Relaxed structures: ZrTaV2Ge2

One point defect at a time was put into ZrTaV2Ge2: Ta-on-V antisite; Ge vacancy (next to 4 Ta, 4 V and 1 Zr); Zr interstitial. The perfect cell has 24 atoms. Its lattice was held, and the atoms relaxed.

ZrTaV2Ge2 (P4mm), relaxed in r2SCAN+SOC:
{"group": "P4mm", "cell": {"a": 3.642, "c": 7.21}, "sites": [["Ge", "1a", 0, 0, 0.6195], ["Ge", "1b", 0.5, 0.5, 0.1152], ["Ta", "1b", 0.5, 0.5, 0.726], ["V", "2c", 0, 0.5, 0.3686], ["Zr", "1a", 0, 0, 0.9993]]}

A neutral Ta-on-V antisite in ZrTaV2Ge2 (P4mm), 24-atom cell, relaxed in r2SCAN:
{"group": "Imm2", "cell": {"a": 7.286, "b": 7.286, "c": 14.416}, "sites": [["Ge", "4c", 0.2449, 0, 0.944], ["Ge", "4c", 0.2496, 0, 0.4437], ["Ge", "4d", 0, 0.2434, 0.1888], ["Ge", "4d", 0, 0.2491, 0.6891], ["Ta", "2b", 0, 0.5, 0.3154], ["Ta", "4c", 0.2478, 0.5, 0.6364], ["Ta", "4c", 0.249, 0.5, 0.1373], ["V", "2a", 0, 0, 0.3167], ["V", "2a", 0, 0, 0.8153], ["V", "2b", 0, 0.5, 0.8155], ["V", "8e", 0.244, 0.2564, 0.8157], ["Zr", "4d", 0, 0.2507, 0.5], ["Zr", "4d", 0, 0.2518, 0.0005]]}

A neutral Ta-on-V antisite in ZrTaV2Ge2 (P4mm), 24-atom cell, relaxed in PBEsol:
{"group": "Imm2", "cell": {"a": 7.235, "b": 7.235, "c": 14.319}, "sites": [["Ge", "4c", 0.2444, 0, 0.9444], ["Ge", "4c", 0.2494, 0, 0.4441], ["Ge", "4d", 0, 0.243, 0.1886], ["Ge", "4d", 0, 0.249, 0.689], ["Ta", "2b", 0, 0.5, 0.3156], ["Ta", "4c", 0.2474, 0.5, 0.6363], ["Ta", "4c", 0.2489, 0.5, 0.1372], ["V", "2a", 0, 0, 0.3169], ["V", "2a", 0, 0, 0.8153], ["V", "2b", 0, 0.5, 0.8156], ["V", "8e", 0.2439, 0.2565, 0.8158], ["Zr", "4d", 0, 0.2509, 0.4996], ["Zr", "4d", 0, 0.252, 0.0002]]}

A neutral Ta-on-V antisite in ZrTaV2Ge2 (P4mm), 24-atom cell, relaxed in r2SCAN+SOC:
{"group": "Imm2", "cell": {"a": 7.283, "b": 7.283, "c": 14.421}, "sites": [["Ge", "4c", 0.245, 0, 0.944], ["Ge", "4c", 0.2496, 0, 0.4437], ["Ge", "4d", 0, 0.2434, 0.1889], ["Ge", "4d", 0, 0.2492, 0.6891], ["Ta", "2b", 0, 0.5, 0.3154], ["Ta", "4c", 0.2478, 0.5, 0.6363], ["Ta", "4c", 0.2489, 0.5, 0.1372], ["V", "2a", 0, 0, 0.3167], ["V", "2a", 0, 0, 0.8153], ["V", "2b", 0, 0.5, 0.8155], ["V", "8e", 0.244, 0.2564, 0.8157], ["Zr", "4d", 0, 0.2507, 0.5001], ["Zr", "4d", 0, 0.2517, 0.0006]]}

A neutral Ge vacancy (next to 4 Ta, 4 V and 1 Zr) in ZrTaV2Ge2 (P4mm), 24-atom cell, relaxed in r2SCAN:
{"group": "I4mm", "cell": {"a": 7.286, "c": 14.416}, "sites": [["Ge", "2a", 0, 0, 0.6899], ["Ge", "4b", 0, 0.5, 0.1887], ["Ge", "8c", 0.2491, 0.2491, 0.9417], ["Ta", "8c", 0.2492, 0.2492, 0.6397], ["V", "8d", 0, 0.2451, 0.3108], ["V", "8d", 0, 0.2517, 0.8158], ["Zr", "2a", 0, 0, 0.0136], ["Zr", "2a", 0, 0, 0.5008], ["Zr", "4b", 0, 0.5, 0.0008]]}

A neutral Ge vacancy (next to 4 Ta, 4 V and 1 Zr) in ZrTaV2Ge2 (P4mm), 24-atom cell, relaxed in PBEsol:
{"group": "I4mm", "cell": {"a": 7.235, "c": 14.319}, "sites": [["Ge", "2a", 0, 0, 0.689], ["Ge", "4b", 0, 0.5, 0.1888], ["Ge", "8c", 0.2489, 0.2489, 0.9422], ["Ta", "8c", 0.2497, 0.2497, 0.1394], ["V", "8d", 0, 0.2441, 0.3115], ["V", "8d", 0, 0.2516, 0.8157], ["Zr", "2a", 0, 0, 0.0128], ["Zr", "2a", 0, 0, 0.4999], ["Zr", "4b", 0, 0.5, 0.0005]]}

A neutral Ge vacancy (next to 4 Ta, 4 V and 1 Zr) in ZrTaV2Ge2 (P4mm), 24-atom cell, relaxed in r2SCAN+SOC:
{"group": "I4mm", "cell": {"a": 7.283, "c": 14.421}, "sites": [["Ge", "2a", 0, 0, 0.6899], ["Ge", "4b", 0, 0.5, 0.1888], ["Ge", "8c", 0.2492, 0.2492, 0.9417], ["Ta", "8c", 0.2492, 0.2492, 0.6397], ["V", "8d", 0, 0.245, 0.3109], ["V", "8d", 0, 0.2516, 0.8158], ["Zr", "2a", 0, 0, 0.013], ["Zr", "2a", 0, 0, 0.5008], ["Zr", "4b", 0, 0.5, 0.0008]]}

A neutral Zr interstitial in ZrTaV2Ge2 (P4mm), 24-atom cell, relaxed in r2SCAN:
25
Lattice="0 7.2856 0 -7.2856 0 0 3.6428 3.6428 7.2079" pbc="T T T"
Zr -3.582 7.306 0.135
Zr -0.061 7.306 0.135
Zr -1.821 3.114 0.931
Ta -5.464 5.413 1.943
Ta -5.464 1.771 1.974
Ta -1.821 5.67 2.155
Ge -3.673 3.596 2.721
Ge 0.03 3.596 2.721
Ta -1.821 8.614 2.655
Ge -3.859 7.175 2.877
Ge 0.216 7.175 2.877
V 1.821 3.536 4.499
V -1.821 3.597 4.456
V -3.597 5.343 4.536
V -0.046 5.343 4.536
V -1.821 7.227 4.624
V -3.723 9.091 4.621
V 0.08 9.091 4.621
V 1.821 7.253 4.73
Ge 1.821 5.261 6.136
Ge -1.821 5.271 6.346
Ge -1.821 9.333 6.341
Ge 1.821 9.056 6.52
Zr -3.3 7.34 7.056
Zr -0.343 7.34 7.056

A neutral Zr interstitial in ZrTaV2Ge2 (P4mm), 24-atom cell, relaxed in PBEsol:
25
Lattice="0 7.2352 0 -7.2352 0 0 3.6176 3.6176 7.1593" pbc="T T T"
Zr -3.554 7.258 0.139
Zr -0.064 7.258 0.139
Zr -1.809 3.087 0.924
Ta -5.426 5.372 1.926
Ta -5.426 1.757 1.955
Ta -1.809 5.631 2.14
Ta -1.809 8.563 2.641
Ge -3.65 3.572 2.694
Ge 0.032 3.572 2.694
Ge -3.832 7.122 2.863
Ge 0.215 7.122 2.863
V -1.809 3.576 4.42
V 1.809 3.506 4.467
V -3.571 5.297 4.507
V -0.047 5.297 4.507
V -1.809 7.169 4.596
V -3.703 9.038 4.591
V 0.085 9.038 4.591
V 1.809 7.211 4.702
Ge 1.809 5.223 6.095
Ge -1.809 5.228 6.312
Ge -1.809 9.276 6.3
Ge 1.809 8.998 6.49
Zr -3.282 7.288 6.993
Zr -0.335 7.288 6.993

A neutral Zr interstitial in ZrTaV2Ge2 (P4mm), 24-atom cell, relaxed in r2SCAN+SOC:
25
Lattice="0 7.2833 0 -7.2833 0 0 3.6417 3.6417 7.2103" pbc="T T T"
Zr -3.581 7.304 0.137
Zr -0.061 7.304 0.137
Zr -1.821 3.111 0.928
Ta -5.463 5.411 1.944
Ta -5.463 1.772 1.975
Ta -1.821 5.667 2.155
Ge -3.669 3.595 2.722
Ge 0.028 3.595 2.722
Ta -1.821 8.61 2.656
Ge -3.857 7.173 2.877
Ge 0.216 7.173 2.877
V 1.821 3.535 4.498
V -1.821 3.597 4.459
V -3.595 5.342 4.537
V -0.046 5.342 4.537
V -1.821 7.225 4.626
V -3.721 9.087 4.622
V 0.079 9.087 4.622
V 1.821 7.251 4.731
Ge 1.821 5.258 6.136
Ge -1.821 5.27 6.349
Ge -1.821 9.33 6.344
Ge 1.821 9.054 6.521
Zr -3.299 7.339 7.06
Zr -0.343 7.339 7.06
